Relaxed structures: ZrCu2Cd

In ZrCu2Cd, one Cu atom in 16 was replaced by Zn, Pd or Au. All runs used one cell of 32 atoms, in which the atoms and the lattice relaxed.

Zn substituting for Cu in ZrCu2Cd (Fm-3m), 1 in 16, relaxed in PBE (GPAW):
{"group": "F-43m", "cell": {"a": 12.828}, "sites": [["Cd", "16e", 0.1246, 0.1246, 0.6246], ["Cd", "16e", 0.1258, 0.1258, 0.1258], ["Cu", "4b", 0, 0, 0.5], ["Cu", "4c", 0.25, 0.25, 0.25], ["Cu", "4d", 0.25, 0.25, 0.75], ["Cu", "24f", 0, 0, 0.2497], ["Cu", "24g", 0.0004, 0.25, 0.25], ["Zn", "4a", 0, 0, 0], ["Zr", "16e", 0.125, 0.125, 0.375], ["Zr", "16e", 0.1268, 0.1268, 0.8732]]}

Pd substituting for Cu in ZrCu2Cd (Fm-3m), 1 in 16, relaxed in PBE (GPAW):
{"group": "F-43m", "cell": {"a": 12.839}, "sites": [["Cd", "16e", 0.1249, 0.1249, 0.6249], ["Cd", "16e", 0.1271, 0.1271, 0.1271], ["Cu", "4b", 0, 0, 0.5], ["Cu", "4c", 0.25, 0.25, 0.25], ["Cu", "4d", 0.25, 0.25, 0.75], ["Cu", "24f", 0, 0, 0.2489], ["Cu", "24g", 0, 0.25, 0.75], ["Pd", "4a", 0, 0, 0], ["Zr", "16e", 0.1245, 0.1245, 0.3755], ["Zr", "16e", 0.1257, 0.1257, 0.8743]]}

Au substituting for Cu in ZrCu2Cd (Fm-3m), 1 in 16, relaxed in PBE (GPAW):
{"group": "F-43m", "cell": {"a": 12.865}, "sites": [["Au", "4a", 0, 0, 0], ["Cd", "16e", 0.1248, 0.1248, 0.6248], ["Cd", "16e", 0.1281, 0.1281, 0.1281], ["Cu", "4b", 0, 0, 0.5], ["Cu", "4c", 0.25, 0.25, 0.25], ["Cu", "4d", 0.25, 0.25, 0.75], ["Cu", "24f", 0, 0, 0.2502], ["Cu", "24g", 0, 0.25, 0.25], ["Zr", "16e", 0.1245, 0.1245, 0.3755], ["Zr", "16e", 0.1272, 0.1272, 0.8728]]}
